Computed properties of Ta14MoW (Cmmm)

Ta14MoW was derived from Ta7Mo (Cmmm) by replacing 50% of the Mo by W in an ordered pattern.

Structure relaxed by r2SCAN in the program VASP. Relaxed separately: PBEsol (GPAW) and the machine-learned potential SevenNet-l3i5.

Computing times, on virtual CPUs of a shared Intel Xeon server
Method | k-points | One run
r2SCAN (VASP) | 5×5×5 | not given
r2SCAN (GPAW) | 5×5×5 | 27 min on 8 CPUs
PBEsol (GPAW) | 5×5×5 | 3.9 min on 8 CPUs
MS1 (VASP) | 5×5×5 | not given
SevenNet-l3i5 | n/a | under 1 s on 1 CPU
One run is the wall time to compute the 16-atom cell from scratch, at fixed geometry with those k-points, plus any analysis of its bands, orbitals and charges, which differs between methods.

The density of states is a broadened average over interpolated bands, and can be 20% or more from the value at the Fermi level itself.

{"space_group": "Cmmm (No. 65)", "abc_angstrom": [6.585, 13.171, 6.563], "angles": [90, 90, 90], "sites": [["W", "2b", 0, 0.5, 0], ["Mo", "2c", 0, 0.5, 0.5], ["Ta", "2a", 0, 0, 0], ["Ta", "2d", 0, 0, 0.5], ["Ta", "4i", 0, 0.2469, 0], ["Ta", "4j", 0, 0.2456, 0.5], ["Ta", "16r", 0.2569, 0.1222, 0.2503]]}

At 0 K, SevenNet-l3i5 finds no imaginary vibration in a supercell of 64 atoms.

Formation energy (eV/atom): r2SCAN gives −0.032, PBEsol gives −0.028, SevenNet-l3i5 gives −0.028
Volume per atom (Å³): r2SCAN gives 17.79, PBEsol gives 17.41, SevenNet-l3i5 gives 18.05
Bulk modulus (GPa): SevenNet-l3i5 gives 203
Density of states within 0.4 eV of E_F (states/eV per atom): r2SCAN gives 1.16, PBEsol gives 1.20

It has no band gap in r2SCAN, and the states at the Fermi level are mainly Ta d.